TiWGe2Si2 (Amm2)

This crystal was modelled from VWGe2Si2 (Amm2; itself made from WSi2 by substitution) by replacing V by Ti.

Method
r2SCAN: meta-GGA DFT (our DFT code), gave the structure
PBE: plane-wave DFT (our DFT code), relaxed for itself
PET-OMat-S: machine-learned potential, relaxed for itself

Computing times, on virtual CPUs of a shared Intel Xeon (Granite Rapids) server
Method | k-points | One run
r2SCAN (our DFT code) | 8×9×9 | 3.5 min on 1 CPU
r2SCAN (VASP) | 8×9×9 | not given
PBE (our DFT code) | 8×9×9 | 90 s on 1 CPU
PET-OMat-S | n/a | under 1 s on 1 CPU
One run is the wall time to compute the 6-atom cell from scratch, at fixed geometry with those k-points, plus any analysis of its bands, orbitals and charges, which differs between methods.

The density of states is a broadened average over interpolated bands, and can be 20% or more from the value at the Fermi level itself.

Structure
data_TiWGe2Si2
_symmetry_space_group_name_H-M 'Amm2'
_symmetry_Int_Tables_number 38
_cell_length_a 4.621
_cell_length_b 4.637
_cell_length_c 8.132
_cell_angle_alpha 90
_cell_angle_beta 90
_cell_angle_gamma 90
loop_
_atom_site_label
_atom_site_fract_x
_atom_site_fract_y
_atom_site_fract_z
Si1 0 0 0.3356
Si2 0.5 0 0.8377
Ti1 0 0 0.9984
Ge1 0 0 0.6691
Ge2 0.5 0 0.1631
W1 0.5 0 0.4961

Properties
Formation energy (eV/atom): r2SCAN gives −0.189, PBE gives −0.236, PET-OMat-S gives −0.218
Volume per atom (Å³): r2SCAN gives 14.52, PBE gives 14.82, PET-OMat-S gives 14.81
Bulk modulus (GPa): PET-OMat-S gives 148
Density of states at E_F (states/eV per atom): r2SCAN gives 0.36, PBE gives 0.39

It has no band gap in r2SCAN, and the states at the Fermi level are mainly Ti d and W d.

Stability
At 0 K, PET-OMat-S finds no imaginary vibration in a supercell of 48 atoms.